Relaxed structures: CaMg6Y2

Films of CaMg6Y2 were cut with (10-10) or (11-20) faces. Each has the bulk's composition, and bare surfaces. Indices refer to the conventional cell of the ordered crystal (P6/mmm). On the hexagonal axes of the simpler crystal in which Ca and Y aren't told apart, (10-10) is of the type {11-20} and (11-20) is of the type {10-10}. The in-plane lattice was held at the bulk's, and all atoms relaxed.

CaMg6Y2 (P6/mmm), relaxed in PBEsol:
{"group": "P6/mmm", "cell": {"a": 9.032, "c": 3.337}, "sites": [["Ca", "1a", 0, 0, 0], ["Mg", "6k", 0, 0.3366, 0.5], ["Y", "2c", "1/3", "2/3", 0]]}

The (10-10) surface of CaMg6Y2 (P6/mmm), 15.6 Å film, relaxed in r2SCAN:
18
Lattice="9.0455 0 0 0 3.4655 0 0 0 26.0898" pbc="T T F"
Mg 2.948 1.733 6.389
Mg 6.097 1.733 6.389
Y 0 0 6.642
Ca 4.523 0 9.02
Mg 1.473 1.733 9.145
Mg 7.572 1.733 9.145
Y 0 0 11.735
Mg 3.002 1.733 11.752
Mg 6.043 1.733 11.752
Mg 1.521 1.733 14.338
Mg 7.525 1.733 14.338
Y 4.523 0 14.355
Mg 3.05 1.733 16.945
Mg 5.996 1.733 16.945
Ca 0 0 17.07
Y 4.523 0 19.447
Mg 1.575 1.733 19.701
Mg 7.471 1.733 19.701

The (10-10) surface of CaMg6Y2 (P6/mmm), 15.6 Å film, relaxed in PBEsol:
18
Lattice="9.0317 0 0 0 3.3372 0 0 0 26.0898" pbc="T T F"
Mg 2.944 1.669 6.4
Mg 6.088 1.669 6.4
Y 0 0 6.678
Ca 4.516 0 9.017
Mg 1.48 1.669 9.156
Mg 7.551 1.669 9.156
Y 0 0 11.747
Mg 3.003 1.669 11.755
Mg 6.029 1.669 11.755
Y 4.516 0 14.343
Mg 1.513 1.669 14.335
Mg 7.518 1.669 14.335
Mg 3.035 1.669 16.934
Mg 5.996 1.669 16.934
Ca 0 0 17.073
Y 4.516 0 19.412
Mg 1.572 1.669 19.69
Mg 7.46 1.669 19.69

The (11-20) surface of CaMg6Y2 (P6/mmm), 13.5 Å film, relaxed in r2SCAN:
27
Lattice="3.4655 0 0 0 15.6673 0 0 0 25.0733" pbc="T T F"
Mg 1.733 4.865 6.488
Mg 1.733 10.803 6.488
Mg 1.733 0 6.558
Ca 0 7.834 7.868
Y 0 2.522 8.146
Y 0 13.145 8.146
Mg 1.733 5.203 9.525
Mg 1.733 10.464 9.525
Mg 1.733 0 9.559
Mg 1.733 2.664 11.032
Mg 1.733 7.834 11.018
Mg 1.733 13.003 11.032
Ca 0 0 12.537
Y 0 5.256 12.537
Y 0 10.412 12.537
Mg 1.733 2.664 14.041
Mg 1.733 13.003 14.041
Mg 1.733 7.834 14.055
Mg 1.733 0 15.515
Mg 1.733 5.203 15.549
Mg 1.733 10.464 15.549
Y 0 2.522 16.928
Y 0 13.145 16.928
Ca 0 7.834 17.206
Mg 1.733 0 18.515
Mg 1.733 4.865 18.585
Mg 1.733 10.803 18.585

The (11-20) surface of CaMg6Y2 (P6/mmm), 13.5 Å film, relaxed in PBEsol:
27
Lattice="3.3372 0 0 0 15.6434 0 0 0 25.0733" pbc="T T F"
Mg 1.669 0 6.547
Mg 1.669 4.871 6.454
Mg 1.669 10.772 6.454
Ca 0.001 7.822 7.833
Y 0.001 2.533 8.131
Y 0.001 13.111 8.131
Mg 1.669 5.194 9.514
Mg 1.669 10.449 9.514
Mg 1.669 0 9.552
Mg 1.669 2.66 11.038
Mg 1.669 7.822 11.015
Mg 1.669 12.983 11.038
Ca 0 0 12.537
Y 0 5.254 12.537
Y 0 10.389 12.537
Mg 1.668 2.66 14.035
Mg 1.668 12.983 14.035
Mg 1.668 7.822 14.058
Mg 1.668 0 15.521
Mg 1.668 5.194 15.559
Mg 1.668 10.449 15.559
Y 3.336 2.533 16.942
Y 3.336 13.111 16.942
Ca 3.337 7.822 17.24
Mg 1.668 0 18.526
Mg 1.668 4.871 18.619
Mg 1.668 10.772 18.619
